Tetragonal AlGaB2N4 from first principles

This crystal was modelled from GaP (F-43m) by replacing 25% of the Ga by Al in an ordered pattern, then replacing 66.7% of the Ga by B in an ordered pattern, then replacing P by N.

How was it computed?
We optimised the atoms and lattice with plane-wave PBEsol in VASP, keeping the symmetry. We then ran the hybrid PBE0@PBE (GPAW) on the result. For comparison we relaxed it with the machine-learned potential MACE-MPA-0.

Computing times, on virtual CPUs of a shared server
Method | k-points | One run
PBEsol (VASP) | 6×6×6 | not given
SCAN (GPAW) | 6×6×6 | 2.8 min on 2 CPUs
PBE0@PBE (GPAW) | 3×3×3 | 48 s on 1 CPU
MACE-MPA-0 | n/a | under 1 s on 1 CPU
One run is the wall time to compute the 8-atom cell from scratch, at fixed geometry with those k-points, plus any analysis of its bands, orbitals and charges, which differs between methods.

Where are the atoms?
data_AlGaB2N4
_symmetry_space_group_name_H-M 'P-42m'
_symmetry_Int_Tables_number 111
_cell_length_a 3.961
_cell_length_b 3.961
_cell_length_c 4.181
_cell_angle_alpha 90
_cell_angle_beta 90
_cell_angle_gamma 90
loop_
_atom_site_label
_atom_site_fract_x
_atom_site_fract_y
_atom_site_fract_z
N1 0.2455 0.2455 0.2962
Al1 0 0 0
B1 0 0.5 0.5
Ga1 0.5 0.5 0

What does the calculation predict?
Property | PBEsol | PBE0@PBE | MACE-MPA-0
Band gap (eV) | 3.24 | 5.31 | n/a
Formation energy (eV/atom) | −0.896 | n/a | −0.793
Volume per atom (Å³) | 8.20 | n/a | 8.34
Mean static permittivity | 10.4 | n/a | n/a
Bulk modulus (GPa) | 267 | n/a | 230

In PBEsol the gap is direct; the valence edge is mainly N p. Local-orbital LDA in the program CP2K disagrees on the formation energy, giving −1.135 eV/atom.

What is known of its stability?
At 0 K, PBEsol finds no imaginary vibration at the zone centre.